Relaxed structures from a DFT study of Na on Ta's site in Ta3N5 (Cmcm)

They can include metastable forms and reference structures, such as a clean host or a free molecule. Learned potentials proposed many of the starting structures, and made any amorphous part.

A periodic cell (N100NaTa59), relaxed in r2SCAN:
160
Lattice="5.8084 -5.1308 10.2984 5.8084 -5.1308 -10.2984 13.553 5.1308 0" pbc="T T T"
Ta 15.475 -1.344 -9.663
N 13.552 -1.966 -9.547
N 5.79 -5.105 -8.401
Ta 13.556 -3.091 -7.723
Ta 9.689 -3.04 -7.723
N 11.625 -2.365 -7.723
N 15.463 -2.4 -7.722
N 19.352 -0.13 -7.203
N 9.672 -4.618 -6.388
N 13.552 -4.638 -6.385
N 15.501 0.519 -6.373
N 17.427 -1.936 -5.958
N 21.297 -1.927 -5.962
N 9.708 -1.971 -5.851
N 13.557 -1.962 -5.903
Ta 9.687 -6.466 -5.798
Ta 7.716 -1.403 -5.824
Ta 11.62 -1.356 -5.759
Ta 15.483 -1.341 -5.788
N 5.803 -2.021 -5.688
Ta 19.36 -1.453 -5.671
Ta 17.418 -3.777 -4.54
Ta 9.707 -3.735 -4.545
Ta 13.57 -3.747 -4.547
Ta 15.471 1.386 -4.53
N 7.78 -3.173 -4.353
N 11.644 -3.155 -4.38
N 19.363 -3.152 -4.436
N 15.505 -3.146 -4.411
Ta 5.809 -3.57 -4.285
N 3.83 -3.174 -4.337
N 13.532 2.011 -4.343
N 19.349 -0.407 -3.998
N 9.701 -5.601 -3.949
N 13.597 -5.6 -3.941
N 7.83 -0.471 -3.901
N 11.64 -0.469 -3.913
N 15.448 -0.475 -3.931
N 11.613 -7.768 -2.577
Ta 9.597 -7.086 -2.589
Ta 13.642 -7.102 -2.58
N 9.716 -2.677 -2.568
N 13.576 -2.705 -2.582
N 17.43 -2.682 -2.601
N 21.258 -2.65 -2.609
N 5.814 -2.634 -2.551
Ta 7.84 -1.971 -2.565
Ta 11.655 -2.022 -2.573
Ta 15.494 -2.01 -2.594
Ta 19.335 -1.955 -2.564
Ta 3.794 -1.947 -2.561
Ta 13.522 3.192 -2.608
N 11.614 2.467 -2.549
N 15.45 2.499 -2.538
N 9.594 -5.603 -1.243
N 13.637 -5.608 -1.242
N 17.443 -5.601 -1.234
N 21.249 -5.606 -1.216
N 3.906 -0.471 -1.196
N 7.78 -0.473 -1.206
N 11.621 -0.494 -1.234
N 15.516 -0.486 -1.243
N 19.345 -0.448 -1.243
Ta 11.611 -8.702 -0.846
N 9.636 -8.31 -0.803
N 13.583 -8.312 -0.792
N 3.886 -3.16 -0.767
N 7.757 -3.156 -0.76
N 11.632 -3.172 -0.765
N 15.498 -3.149 -0.764
N 19.343 -3.13 -0.801
N 9.674 1.974 -0.762
N 13.55 1.917 -0.747
Ta 9.687 -3.788 -0.612
Ta 13.567 -3.792 -0.62
Ta 17.425 -3.756 -0.622
Ta 5.828 -3.732 -0.578
Ta 21.273 -3.745 -0.61
Ta 11.567 1.336 -0.623
Ta 15.549 1.338 -0.623
Ta 7.743 1.379 -0.604
N 11.61 -7.164 0.545
Ta 13.552 3.506 0.491
Ta 17.425 -6.488 0.612
Ta 7.769 -1.36 0.631
Ta 11.621 -1.394 0.615
Ta 15.494 -1.39 0.612
Ta 19.359 -1.365 0.6
Ta 3.886 -1.338 0.648
N 15.513 -7.106 0.703
Ta 9.702 -6.539 0.675
Ta 13.523 -6.538 0.68
N 21.265 -1.977 0.703
N 5.826 -1.96 0.76
N 9.69 -1.977 0.768
N 13.561 -1.965 0.768
N 17.43 -1.976 0.757
N 11.591 3.161 0.774
N 15.514 3.176 0.779
N 9.74 -4.657 1.22
N 13.508 -4.653 1.219
N 5.815 -4.637 1.228
N 17.437 -4.634 1.223
N 21.311 -4.62 1.231
N 3.858 0.509 1.242
N 7.74 0.492 1.235
N 11.542 0.462 1.204
N 15.562 0.469 1.2
N 13.552 2.398 2.505
Na 11.612 -8.15 2.6
N 9.53 -7.33 2.578
N 13.693 -7.332 2.578
Ta 5.814 -3.098 2.57
Ta 9.695 -3.126 2.575
Ta 13.547 -3.124 2.574
Ta 17.425 -3.102 2.576
Ta 21.288 -3.046 2.578
N 3.906 -2.405 2.576
N 7.758 -2.434 2.576
N 11.624 -2.428 2.575
N 15.496 -2.435 2.575
N 19.352 -2.359 2.585
Ta 11.614 1.98 2.57
Ta 15.483 1.986 2.57
N 9.736 -4.652 3.93
N 5.815 -4.637 3.933
N 13.504 -4.65 3.932
N 17.431 -4.63 3.932
N 11.57 0.473 3.933
N 15.539 0.48 3.935
N 5.82 -1.953 4.391
N 9.688 -1.971 4.378
N 13.559 -1.961 4.376
N 17.423 -1.97 4.397
Ta 9.704 -6.533 4.478
N 21.265 -1.971 4.456
Ta 7.764 -1.358 4.521
Ta 11.621 -1.386 4.53
Ta 15.488 -1.381 4.533
Ta 19.358 -1.37 4.535
Ta 5.812 -3.72 5.719
Ta 9.681 -3.779 5.762
Ta 13.561 -3.787 5.771
Ta 17.416 -3.757 5.774
Ta 15.51 1.36 5.757
N 7.746 -3.153 5.911
N 11.625 -3.16 5.909
N 3.87 -3.146 5.902
N 15.492 -3.141 5.911
N 9.595 -5.595 6.396
N 11.638 -0.477 6.376
N 15.49 -0.467 6.382
N 19.331 -0.433 6.409
N 9.709 -2.674 7.715
N 13.564 -2.695 7.725
Ta 11.649 -2.01 7.72
Ta 15.482 -1.996 7.736
N 19.347 -0.43 9.239
N 11.634 -3.153 9.522
Ta 9.7 -3.737 9.698

A periodic cell (N50NaTa29, charge -1, atomic moments summing to 0.7 μB), relaxed in r2SCAN:
80
Lattice="0 -10.2616 0 0 0 10.2984 -9.6807 -5.1308 0" pbc="T T T"
Ta -9.666 -6.59 0.526
Ta -3.853 -11.627 0.627
N 0.001 -7.163 0.551
Ta -5.807 -6.496 0.623
N -5.775 -12.243 0.697
Ta -7.743 -11.683 0.684
N -3.898 -7.126 0.692
Ta -1.921 -6.549 0.685
N -7.737 -7.117 0.768
N -1.933 -1.996 0.759
N -7.751 -9.804 1.213
N -3.871 -9.771 1.229
N -1.92 -4.673 1.213
N -5.805 -4.637 1.224
N -0.04 -10.27 1.881
Na -9.678 -13.299 2.578
Ta -5.791 -13.325 2.571
N -7.599 -12.484 2.571
Ta -7.771 -8.276 2.575
Ta -3.89 -8.199 2.575
N -9.676 -7.83 2.563
N -5.799 -7.512 2.573
N -2.085 -7.343 2.573
Ta -1.907 -3.143 2.571
N -3.872 -2.387 2.57
N -0.029 -0.08 3.159
N -7.742 -9.801 3.931
N -3.866 -9.769 3.917
N -1.926 -4.67 3.93
N -5.809 -4.634 3.918
N -5.776 -12.243 4.442
N -7.742 -7.106 4.369
N -1.93 -1.983 4.375
Ta -7.748 -11.68 4.468
Ta -3.852 -11.626 4.52
N -3.899 -7.122 4.451
Ta -5.814 -6.49 4.52
Ta -1.922 -6.546 4.462
N 0 -7.167 4.589
Ta -9.671 -6.527 4.577
Ta -7.752 -8.918 5.754
Ta -3.91 -8.884 5.752
Ta -5.773 -3.756 5.752
Ta -1.936 -3.783 5.752
N -9.677 -8.267 5.9
N -5.84 -8.295 5.926
N -3.837 -3.166 5.923
N -7.701 -13.447 5.954
Ta -0.005 -8.682 5.96
N -1.971 -8.322 5.958
N -9.677 -5.52 6.301
N -7.694 -10.736 6.377
N -3.857 -10.738 6.366
N -5.806 -5.607 6.369
N -2.002 -5.606 6.376
N -5.739 -12.915 7.718
N -9.679 -12.846 7.727
Ta -7.58 -12.204 7.726
Ta -3.8 -12.246 7.721
N -7.787 -7.781 7.719
N -3.932 -7.8 7.721
Ta -5.852 -7.121 7.719
Ta -2.081 -7.069 7.723
Ta -9.665 -7.047 7.698
N -1.883 -2.652 7.719
N -7.657 -10.739 9.063
N -3.849 -10.741 9.073
N -5.808 -5.609 9.072
N -2.026 -5.611 9.068
N -9.673 -5.526 9.166
N -7.703 -13.449 9.49
Ta -0.006 -8.682 9.491
N -9.677 -8.293 9.527
N -5.838 -8.297 9.514
N -1.972 -8.325 9.486
N -3.841 -3.17 9.514
Ta -7.745 -8.924 9.688
Ta -3.912 -8.889 9.691
Ta -5.774 -3.759 9.689
Ta -1.943 -3.788 9.687

A periodic cell (N50NaTa29, atomic moments summing to 1.4 μB), relaxed in r2SCAN:
80
Lattice="0 -10.2616 0 0 0 10.2984 -9.6807 -5.1308 0" pbc="T T T"
N -0.004 -7.168 0.549
Ta -9.673 -6.671 0.532
Ta -3.86 -11.624 0.631
Ta -5.81 -6.493 0.626
N -5.776 -12.246 0.703
Ta -7.739 -11.685 0.685
N -3.904 -7.127 0.696
Ta -1.933 -6.55 0.688
N -7.735 -7.123 0.779
N -1.938 -1.992 0.774
N -7.76 -9.805 1.214
N -3.876 -9.772 1.233
N -1.921 -4.67 1.212
N -5.81 -4.638 1.23
N -0.007 -10.168 1.881
Ta -5.797 -13.333 2.578
N -7.6 -12.479 2.577
Ta -7.753 -8.286 2.574
Ta -3.894 -8.205 2.578
Na -0.008 -8.082 2.595
N -5.802 -7.524 2.575
N -2.091 -7.333 2.578
Ta -1.937 -3.153 2.572
N 0 -2.645 2.56
N -3.876 -2.4 2.574
N -9.679 -5.134 3.122
N -7.756 -9.804 3.934
N -3.864 -9.77 3.921
N -1.918 -4.669 3.936
N -5.814 -4.637 3.926
N -5.777 -12.243 4.447
N -7.738 -7.122 4.363
N -1.937 -1.988 4.365
Ta -7.74 -11.679 4.48
Ta -3.857 -11.623 4.522
N -3.905 -7.125 4.456
Ta -5.816 -6.491 4.525
Ta -1.936 -6.544 4.474
N -0.004 -7.173 4.619
Ta -9.676 -6.614 4.565
Ta -7.742 -8.921 5.759
Ta -3.913 -8.884 5.756
Ta -5.772 -3.755 5.758
Ta -1.947 -3.785 5.761
N -5.846 -8.299 5.936
N -9.678 -8.237 5.885
N -3.835 -3.168 5.929
N -7.697 -13.446 5.965
Ta -0.005 -8.647 5.999
N -1.98 -8.318 5.97
N -9.676 -5.512 6.211
N -7.687 -10.733 6.383
N -3.859 -10.74 6.367
N -5.81 -5.607 6.37
N -2.01 -5.601 6.384
N -5.729 -12.908 7.725
Ta -7.564 -12.203 7.731
Ta -3.792 -12.236 7.724
N -7.808 -7.766 7.721
N -3.943 -7.793 7.727
N -0.001 -7.688 7.742
Ta -5.864 -7.112 7.722
Ta -2.099 -7.068 7.73
Ta -9.666 -6.993 7.701
N -1.866 -2.635 7.721
N -7.66 -10.736 9.067
N -3.849 -10.742 9.08
N -5.813 -5.61 9.077
N -2.024 -5.605 9.069
N -9.675 -5.526 9.212
N -7.7 -13.448 9.492
Ta -0.007 -8.662 9.485
N -9.678 -8.259 9.538
N -5.843 -8.299 9.513
N -1.978 -8.321 9.49
N -3.84 -3.172 9.518
Ta -7.732 -8.927 9.686
Ta -3.913 -8.887 9.695
Ta -5.777 -3.761 9.695
Ta -1.961 -3.791 9.684

A periodic cell (N50NaTa29), relaxed in HSE06:
80
Lattice="0 -10.2616 0 0 0 10.2984 -9.6807 -5.1308 0" pbc="T T T"
N -0.001 -7.184 0.538
Ta -9.667 -6.781 0.502
Ta -3.865 -11.621 0.628
Ta -5.798 -6.489 0.622
N -5.776 -12.253 0.703
Ta -7.741 -11.687 0.68
N -3.901 -7.134 0.697
Ta -1.929 -6.553 0.682
N -7.726 -7.109 0.786
N -1.949 -1.992 0.777
N -7.731 -9.804 1.198
N -3.868 -9.766 1.225
N -1.945 -4.674 1.2
N -5.812 -4.632 1.221
N -0.04 -10.243 1.925
N -9.678 -7.842 2.507
Ta -5.787 -13.317 2.578
N -7.583 -12.454 2.577
Ta -7.762 -8.285 2.576
Ta -3.899 -8.191 2.579
Na 0 -8.15 2.601
N -5.8 -7.509 2.58
N -2.106 -7.312 2.578
Ta -1.923 -3.153 2.572
N -3.875 -2.386 2.579
N -0.028 -0.165 3.096
N -7.745 -9.785 3.949
N -3.87 -9.755 3.927
N -1.928 -4.654 3.949
N -5.806 -4.622 3.93
N -7.759 -7.065 4.341
N -1.919 -1.944 4.348
N -5.774 -12.238 4.443
Ta -7.745 -11.674 4.482
Ta -3.858 -11.608 4.525
N -3.905 -7.118 4.452
Ta -5.811 -6.476 4.525
Ta -1.93 -6.539 4.475
N -0.002 -7.16 4.606
Ta -9.672 -6.58 4.644
Ta -3.92 -8.867 5.749
Ta -5.766 -3.736 5.749
Ta -7.747 -8.923 5.763
Ta -1.942 -3.785 5.759
N -7.699 -13.419 5.95
N -5.853 -8.27 5.925
N -9.679 -8.25 5.913
N -3.828 -3.141 5.922
Ta -0.008 -8.668 5.976
N -1.978 -8.295 5.952
N -9.675 -5.512 6.335
N -7.681 -10.721 6.383
N -3.857 -10.723 6.36
N -5.812 -5.59 6.361
N -2.015 -5.59 6.381
N -5.731 -12.899 7.716
Ta -7.563 -12.212 7.723
Ta -3.794 -12.221 7.721
N -7.793 -7.758 7.736
N -3.943 -7.781 7.718
N -0.002 -7.717 7.723
Ta -5.865 -7.094 7.717
Ta -2.103 -7.07 7.721
Ta -9.667 -7.014 7.717
N -1.88 -2.627 7.734
N -7.64 -10.742 9.063
N -3.854 -10.736 9.089
N -5.81 -5.602 9.085
N -2.044 -5.612 9.069
N -9.674 -5.545 9.263
N -7.703 -13.432 9.483
Ta -0.009 -8.674 9.467
N -9.679 -8.32 9.53
N -5.832 -8.285 9.511
N -1.976 -8.308 9.482
N -3.85 -3.161 9.511
Ta -7.704 -8.945 9.678
Ta -3.908 -8.883 9.702
Ta -5.781 -3.753 9.701
Ta -1.984 -3.805 9.681

A periodic cell (N50NaTa29, charge -1, net moment 1 μB), relaxed in HSE06:
80
Lattice="0 -10.2616 0 0 0 10.2984 -9.6807 -5.1308 0" pbc="T T T"
Ta -3.882 -11.615 0.594
N 0 -7.061 0.582
Ta -5.789 -6.487 0.596
N -5.782 -12.26 0.714
Ta -7.756 -11.669 0.682
N -3.895 -7.135 0.706
Ta -1.915 -6.538 0.686
N -9.676 -15.137 0.788
N -7.702 -7.139 0.791
Ta -9.675 -6.722 0.773
N -1.974 -2 0.793
N -7.721 -9.791 1.223
N -3.858 -9.777 1.216
N -1.956 -4.659 1.22
N -5.831 -4.648 1.21
Ta -5.843 -13.354 2.57
N -7.618 -12.505 2.572
Na -0.003 -8.561 2.572
Ta -7.611 -8.291 2.572
Ta -3.846 -8.225 2.575
N -9.676 -7.605 2.574
N -5.77 -7.567 2.573
N -2.071 -7.367 2.572
Ta -2.074 -3.157 2.57
N -3.907 -2.447 2.569
N -7.717 -9.79 3.924
N -3.855 -9.78 3.933
N -1.952 -4.656 3.925
N -5.828 -4.647 3.933
N -9.676 -15.136 4.357
N -5.782 -12.261 4.427
N -7.702 -7.139 4.353
N -3.897 -7.133 4.438
Ta -9.675 -6.722 4.378
N -1.973 -2.002 4.35
Ta -7.758 -11.67 4.466
Ta -1.916 -6.533 4.462
Ta -3.882 -11.62 4.553
N -0.002 -7.062 4.56
Ta -5.791 -6.484 4.553
Ta -0.006 -8.714 5.744
Ta -7.703 -8.916 5.755
Ta -3.871 -8.873 5.761
Ta -1.979 -3.785 5.755
Ta -5.816 -3.749 5.764
N -7.712 -13.388 5.932
N -5.813 -8.296 5.929
N -1.965 -8.261 5.939
N -9.678 -8.2 5.865
N -3.866 -3.168 5.923
N -7.692 -10.721 6.367
N -3.856 -10.748 6.366
N -5.824 -5.617 6.372
N -1.995 -5.588 6.368
N -9.676 -5.353 7.055
N -5.779 -12.952 7.721
N -9.679 -12.778 7.722
Ta -3.86 -12.285 7.721
Ta -7.715 -12.22 7.723
N -7.744 -7.887 7.723
N -3.899 -7.822 7.725
Ta -9.671 -7.28 7.722
Ta -5.8 -7.157 7.724
Ta -1.948 -7.086 7.724
N -1.933 -2.742 7.721
N -9.673 -5.355 8.387
N -3.853 -10.75 9.072
N -7.685 -10.72 9.075
N -5.819 -5.617 9.074
N -1.992 -5.586 9.075
N -7.714 -13.39 9.511
N -5.813 -8.298 9.519
N -1.967 -8.264 9.505
N -3.865 -3.168 9.521
N -9.678 -8.196 9.58
Ta -7.704 -8.915 9.685
Ta -3.873 -8.878 9.681
Ta -0.007 -8.715 9.699
Ta -1.98 -3.784 9.687
Ta -5.817 -3.746 9.675

A periodic cell (N50NaTa29, charge -2), relaxed in HSE06:
80
Lattice="0 -10.2616 0 0 0 10.2984 -9.6807 -5.1308 0" pbc="T T T"
Ta -3.848 -11.628 0.625
N -0.003 -7.165 0.55
Ta -9.675 -6.49 0.601
Ta -5.824 -6.496 0.62
N -5.777 -12.252 0.701
Ta -7.747 -11.678 0.674
N -3.906 -7.131 0.695
Ta -1.927 -6.546 0.675
N -7.729 -7.149 0.764
N -1.946 -2.014 0.764
N -7.758 -9.806 1.209
N -3.87 -9.768 1.221
N -1.926 -4.672 1.208
N -5.817 -4.636 1.217
N -0.001 -0.085 1.934
Ta -5.795 -13.323 2.57
N -7.587 -12.469 2.57
Ta -7.778 -8.272 2.574
Ta -3.895 -8.196 2.571
Na -0.006 -8.201 2.567
N -5.795 -7.508 2.574
N -2.106 -7.326 2.57
Ta -1.91 -3.137 2.573
N 0 -2.703 2.572
N -3.883 -2.381 2.571
N -0.002 -0.071 3.26
N -7.744 -9.805 3.935
N -3.865 -9.77 3.924
N -1.935 -4.671 3.936
N -5.815 -4.637 3.927
N -5.777 -12.253 4.439
N -7.731 -7.15 4.381
N -3.906 -7.131 4.447
N -1.947 -2.017 4.382
Ta -7.747 -11.675 4.473
Ta -3.849 -11.627 4.527
Ta -5.827 -6.495 4.526
Ta -1.931 -6.542 4.47
N -0.004 -7.161 4.583
Ta -9.677 -6.495 4.585
Ta -7.757 -8.899 5.746
Ta -3.906 -8.877 5.745
Ta -1.931 -3.766 5.747
Ta -5.778 -3.748 5.747
Ta -0.003 -8.685 5.941
N -9.678 -8.284 5.943
N -5.833 -8.29 5.943
N -3.846 -3.158 5.936
N -7.704 -13.431 5.951
N -1.971 -8.3 5.957
N -9.68 -5.516 6.3
N -7.684 -10.731 6.366
N -3.859 -10.733 6.361
N -5.814 -5.602 6.363
N -2.005 -5.599 6.367
N -5.75 -12.901 7.722
Ta -7.586 -12.182 7.723
Ta -3.804 -12.237 7.726
N -7.777 -7.765 7.724
N -3.923 -7.781 7.723
N 0 -7.724 7.713
Ta -9.665 -7.059 7.736
Ta -5.849 -7.112 7.723
Ta -2.077 -7.051 7.721
N -1.897 -2.634 7.722
N -7.665 -10.728 9.07
N -3.849 -10.733 9.081
N -5.81 -5.601 9.08
N -2.014 -5.596 9.069
N -9.676 -5.514 9.162
N -7.705 -13.43 9.489
Ta -0.005 -8.683 9.476
N -9.679 -8.282 9.505
N -5.834 -8.29 9.504
N -1.972 -8.299 9.486
N -3.846 -3.158 9.511
Ta -7.758 -8.899 9.7
Ta -3.91 -8.876 9.695
Ta -1.932 -3.767 9.7
Ta -5.78 -3.747 9.693

A periodic cell (N50NaTa29, charge -4), relaxed in HSE06:
80
Lattice="0 -10.2616 0 0 0 10.2984 -9.6807 -5.1308 0" pbc="T T T"
Ta -3.859 -11.624 0.604
N 0 -6.997 0.586
Ta -9.678 -6.507 0.571
Ta -5.813 -6.494 0.609
N -5.765 -12.261 0.711
Ta -7.78 -11.666 0.67
N -3.915 -7.133 0.701
Ta -1.894 -6.537 0.672
N -7.741 -7.118 0.753
N -1.937 -1.982 0.756
N -9.679 -14.987 1.103
N -7.744 -9.776 1.218
N -3.868 -9.774 1.221
N -5.818 -4.642 1.22
N -1.945 -4.645 1.217
Ta -5.799 -13.323 2.572
N -7.576 -12.474 2.574
Ta -7.771 -8.245 2.571
Ta -3.891 -8.196 2.573
Na -0.003 -8.249 2.574
N -5.821 -7.519 2.571
N -2.115 -7.342 2.572
Ta -1.931 -3.116 2.57
N -0.001 -2.489 2.571
N -3.858 -2.397 2.57
N -7.739 -9.775 3.927
N -3.866 -9.774 3.925
N -5.816 -4.643 3.926
N -1.944 -4.644 3.929
N -9.679 -14.988 4.045
N -5.765 -12.261 4.431
N -7.741 -7.117 4.387
N -3.916 -7.133 4.441
N -1.939 -1.983 4.386
Ta -7.783 -11.666 4.478
Ta -3.861 -11.623 4.545
Ta -5.816 -6.493 4.539
Ta -1.896 -6.533 4.477
N -0.002 -6.994 4.558
Ta -9.68 -6.51 4.576
Ta -0.001 -8.918 5.699
Ta -7.742 -8.929 5.761
Ta -3.876 -8.876 5.757
Ta -1.94 -3.799 5.764
Ta -5.807 -3.748 5.755
N -7.731 -13.426 5.906
N -9.678 -8.351 5.926
N -5.816 -8.293 5.929
N -1.942 -8.298 5.911
N -3.859 -3.16 5.926
N -7.678 -10.743 6.381
N -3.866 -10.743 6.371
N -9.679 -5.642 6.42
N -5.81 -5.611 6.37
N -2 -5.613 6.38
N -5.795 -12.973 7.722
N -9.674 -12.872 7.723
Ta -7.745 -12.27 7.723
Ta -3.851 -12.287 7.724
N -7.734 -7.828 7.723
N -3.878 -7.845 7.723
Ta -9.667 -7.17 7.722
Ta -5.803 -7.156 7.724
Ta -1.902 -7.142 7.724
N -1.939 -2.698 7.722
N -9.676 -5.645 9.022
N -7.672 -10.745 9.064
N -3.863 -10.744 9.071
N -5.808 -5.612 9.072
N -1.996 -5.614 9.062
N -7.733 -13.428 9.537
N -9.679 -8.353 9.517
N -5.816 -8.294 9.517
N -1.941 -8.299 9.534
N -3.86 -3.162 9.519
Ta -7.744 -8.928 9.679
Ta -3.878 -8.876 9.683
Ta -0.002 -8.919 9.745
Ta -1.942 -3.8 9.678
Ta -5.809 -3.748 9.686

A periodic cell (N50NaTa29, net moment 2 μB), relaxed in HSE06:
80
Lattice="0 -10.2616 0 0 0 10.2984 -9.6807 -5.1308 0" pbc="T T T"
N -0.003 -7.178 0.539
Ta -9.674 -6.678 0.53
Ta -3.859 -11.626 0.624
Ta -5.812 -6.497 0.622
N -5.772 -12.253 0.702
Ta -7.736 -11.684 0.675
N -3.907 -7.134 0.697
Ta -1.937 -6.551 0.678
N -7.733 -7.138 0.779
N -1.942 -2.007 0.774
N -7.755 -9.807 1.207
N -3.87 -9.771 1.223
N -1.928 -4.673 1.205
N -5.815 -4.639 1.217
N -0.007 -10.25 1.933
Ta -5.792 -13.329 2.573
N -7.579 -12.458 2.574
Ta -7.756 -8.29 2.575
Ta -3.897 -8.202 2.576
Na -0.001 -8.112 2.583
N -5.805 -7.525 2.576
N -2.11 -7.317 2.574
Ta -1.932 -3.158 2.574
N 0 -2.655 2.564
N -3.873 -2.399 2.573
N 0 -0.051 3.143
N -7.749 -9.806 3.942
N -3.861 -9.769 3.928
N -1.926 -4.673 3.944
N -5.818 -4.635 3.93
N -5.772 -12.253 4.443
N -7.734 -7.136 4.366
N -1.941 -2.004 4.368
Ta -7.737 -11.681 4.484
Ta -3.856 -11.623 4.528
N -3.909 -7.133 4.451
Ta -5.818 -6.489 4.53
Ta -1.94 -6.548 4.477
N -0.004 -7.179 4.615
Ta -9.676 -6.637 4.588
Ta -3.911 -8.88 5.748
Ta -5.775 -3.752 5.75
Ta -7.734 -8.916 5.754
Ta -1.955 -3.781 5.755
N -5.842 -8.288 5.942
N -9.678 -8.238 5.904
N -3.839 -3.16 5.935
N -7.697 -13.43 5.967
Ta -0.005 -8.644 5.996
N -1.98 -8.302 5.97
N -9.677 -5.511 6.214
N -7.672 -10.728 6.372
N -3.854 -10.736 6.359
N -5.817 -5.604 6.363
N -2.022 -5.596 6.372
N -5.728 -12.896 7.723
Ta -7.552 -12.192 7.727
Ta -3.793 -12.226 7.724
N -7.804 -7.755 7.724
N -3.945 -7.778 7.726
N -0.001 -7.684 7.73
Ta -5.866 -7.102 7.724
Ta -2.114 -7.057 7.725
Ta -9.667 -7.001 7.715
N -1.87 -2.623 7.724
N -7.652 -10.731 9.07
N -3.846 -10.737 9.088
N -5.818 -5.605 9.088
N -2.029 -5.6 9.072
N -9.677 -5.517 9.229
N -7.699 -13.431 9.483
Ta -0.008 -8.648 9.462
N -9.678 -8.255 9.531
N -5.841 -8.292 9.508
N -1.98 -8.304 9.483
N -3.841 -3.164 9.511
Ta -7.726 -8.924 9.691
Ta -3.913 -8.882 9.699
Ta -5.777 -3.752 9.698
Ta -1.964 -3.789 9.69

A periodic cell (N50NaTa29), relaxed in DD-RSH-CAM:
80
Lattice="0 -10.2616 0 0 0 10.2984 -9.6807 -5.1308 0" pbc="T T T"
N -0.002 -7.195 0.544
Ta -9.667 -6.789 0.498
Ta -3.864 -11.621 0.63
Ta -5.799 -6.489 0.623
N -5.777 -12.254 0.705
Ta -7.742 -11.688 0.684
N -3.901 -7.137 0.7
Ta -1.928 -6.555 0.685
N -7.727 -7.107 0.79
N -1.949 -1.992 0.78
N -7.737 -9.804 1.2
N -3.871 -9.767 1.226
N -1.94 -4.674 1.201
N -5.81 -4.633 1.221
N -0.045 -10.233 1.941
N 0.001 -2.716 2.501
Ta -5.787 -13.322 2.577
N -7.59 -12.465 2.576
Ta -7.766 -8.286 2.578
Ta -3.902 -8.197 2.58
Na -0.001 -8.146 2.601
N -5.8 -7.511 2.581
N -2.102 -7.322 2.576
Ta -1.923 -3.153 2.574
N -3.877 -2.389 2.579
N -0.033 -0.174 3.088
N -3.875 -9.757 3.926
N -5.803 -4.622 3.928
N -7.751 -9.784 3.951
N -1.921 -4.654 3.951
N -7.767 -7.058 4.338
N -1.913 -1.938 4.345
N -5.774 -12.239 4.439
N -3.908 -7.119 4.449
Ta -7.747 -11.675 4.477
Ta -3.855 -11.609 4.523
Ta -5.815 -6.474 4.523
Ta -1.929 -6.542 4.469
N -0.003 -7.161 4.592
Ta -9.673 -6.569 4.657
Ta -3.92 -8.866 5.747
Ta -5.765 -3.737 5.747
Ta -7.747 -8.924 5.765
Ta -1.942 -3.784 5.761
N -7.697 -13.416 5.948
N -5.854 -8.267 5.922
N -9.678 -8.248 5.917
N -3.826 -3.139 5.92
Ta -0.008 -8.667 5.971
N -1.977 -8.293 5.95
N -7.686 -10.721 6.381
N -3.855 -10.722 6.359
N -5.812 -5.59 6.361
N -2.012 -5.589 6.377
N -9.674 -5.503 6.36
N -5.729 -12.896 7.714
Ta -7.562 -12.208 7.722
Ta -3.789 -12.219 7.721
N -7.793 -7.757 7.738
N -3.941 -7.78 7.717
N 0 -7.711 7.72
Ta -5.865 -7.093 7.717
Ta -2.101 -7.067 7.719
Ta -9.665 -7.012 7.711
N -1.877 -2.627 7.738
N -7.64 -10.742 9.064
N -3.852 -10.737 9.089
N -5.809 -5.603 9.085
N -2.043 -5.614 9.07
N -9.673 -5.54 9.274
N -7.7 -13.431 9.48
Ta -0.009 -8.67 9.458
N -9.677 -8.318 9.533
N -5.83 -8.283 9.511
N -1.976 -8.307 9.478
N -3.851 -3.159 9.511
Ta -7.699 -8.948 9.677
Ta -3.907 -8.885 9.702
Ta -5.781 -3.755 9.701
Ta -1.989 -3.809 9.68

A periodic cell (N50NaTa29, charge -1, net moment 1 μB), relaxed in DD-RSH-CAM:
80
Lattice="0 -10.2616 0 0 0 10.2984 -9.6807 -5.1308 0" pbc="T T T"
Ta -3.881 -11.614 0.593
N 0 -7.064 0.586
Ta -5.789 -6.488 0.597
N -5.781 -12.261 0.715
Ta -7.756 -11.67 0.684
N -3.895 -7.137 0.706
Ta -1.915 -6.538 0.689
N -9.676 -15.14 0.782
N -7.7 -7.141 0.793
Ta -9.674 -6.726 0.775
N -1.976 -2.002 0.796
N -7.72 -9.792 1.223
N -3.859 -9.778 1.216
N -1.957 -4.66 1.22
N -5.831 -4.649 1.209
N -7.617 -12.507 2.572
Na -0.004 -8.567 2.572
Ta -7.608 -8.294 2.572
Ta -3.848 -8.229 2.575
N -9.676 -7.607 2.574
N -5.769 -7.569 2.573
N -2.074 -7.368 2.572
Ta -2.078 -3.159 2.569
Ta -5.843 -3.097 2.57
N -3.909 -2.45 2.568
N -7.715 -9.792 3.924
N -3.856 -9.781 3.934
N -1.952 -4.658 3.925
N -5.827 -4.648 3.933
N -1.975 -2.004 4.347
N -9.676 -15.139 4.364
N -5.782 -12.263 4.425
N -7.7 -7.141 4.351
N -3.897 -7.134 4.437
Ta -9.675 -6.725 4.375
Ta -7.757 -11.671 4.464
Ta -1.917 -6.533 4.459
Ta -3.882 -11.62 4.553
N -0.002 -7.065 4.556
Ta -5.791 -6.484 4.553
Ta -0.006 -8.711 5.745
Ta -7.703 -8.915 5.756
Ta -3.87 -8.872 5.763
Ta -1.98 -3.785 5.756
Ta -5.817 -3.748 5.766
N -7.711 -13.386 5.933
N -5.813 -8.295 5.931
N -1.966 -8.26 5.94
N -9.677 -8.195 5.864
N -3.866 -3.168 5.925
N -7.694 -10.719 6.367
N -3.855 -10.746 6.365
N -5.824 -5.616 6.372
N -1.994 -5.586 6.368
N -9.675 -5.35 7.059
N -5.779 -12.949 7.721
N -9.679 -12.775 7.721
Ta -3.859 -12.283 7.721
Ta -7.714 -12.216 7.723
N -7.745 -7.888 7.723
N -3.899 -7.819 7.725
Ta -9.671 -7.275 7.722
Ta -5.8 -7.155 7.725
Ta -1.948 -7.082 7.725
N -1.932 -2.742 7.721
N -9.672 -5.352 8.384
N -7.686 -10.719 9.075
N -3.852 -10.749 9.072
N -5.819 -5.615 9.075
N -1.99 -5.585 9.075
N -7.714 -13.388 9.511
N -5.813 -8.297 9.517
N -1.967 -8.262 9.504
N -3.865 -3.167 9.519
N -9.678 -8.191 9.582
Ta -7.704 -8.914 9.684
Ta -3.873 -8.877 9.68
Ta -0.008 -8.713 9.698
Ta -1.982 -3.783 9.685
Ta -5.819 -3.745 9.673
